Crystal record: Cr6GaPb (Pm-3)

Cr6GaPb was modelled from V6GaPb (Pm-3; itself made from V3Ga by substitution) by replacing V by Cr.

Method
GPAW relaxed the cell in PBE, with GPAW's PBE PAW data sets, plane waves to 550 eV, Gaussian smearing of 0.1 eV. A copy was also relaxed with the machine-learned potential PET-OMat-S and PBEsol (VASP).

Computing times, on virtual CPUs of a shared server
Method | k-points | One run
PBE (GPAW) | 8×8×8 | 2.4 min on 2 CPUs
PBEsol (VASP) | 8×8×8 | not given
SCAN (GPAW) | 8×8×8 | 2 min on 8 CPUs
PET-OMat-S | n/a | under 1 s on 1 CPU
One run is the wall time to compute the 8-atom cell from scratch, at fixed geometry with those k-points, plus any analysis of its bands, orbitals and charges, which differs between methods.

The density of states is a broadened average over interpolated bands, and can be 20% or more from the value at the Fermi level itself. The properties listed below are for a state with no moment on Cr.

Structure
data_Cr6GaPb
_symmetry_space_group_name_H-M 'Pm-3'
_symmetry_Int_Tables_number 200
_cell_length_a 4.756
_cell_length_b 4.756
_cell_length_c 4.756
_cell_angle_alpha 90
_cell_angle_beta 90
_cell_angle_gamma 90
loop_
_atom_site_label
_atom_site_fract_x
_atom_site_fract_y
_atom_site_fract_z
Cr1 0 0.5 0.2206
Ga1 0 0 0
Pb1 0.5 0.5 0.5

Properties
Formation energy (eV/atom): PBE gives 0.305, PET-OMat-S gives 0.347, PBEsol gives 0.271
Volume per atom (Å³): PBE gives 13.45, PET-OMat-S gives 13.33, PBEsol gives 12.92
Bulk modulus (GPa): PET-OMat-S gives 159
Density of states at E_F (states/eV per atom): PBE gives 0.78, PBEsol gives 0.74

It has no band gap in PBE, and the states at the Fermi level are mainly Cr d.

Stability
At 0 K, PET-OMat-S finds no imaginary vibration in a supercell of 64 atoms. In PBE it is unstable against its elements.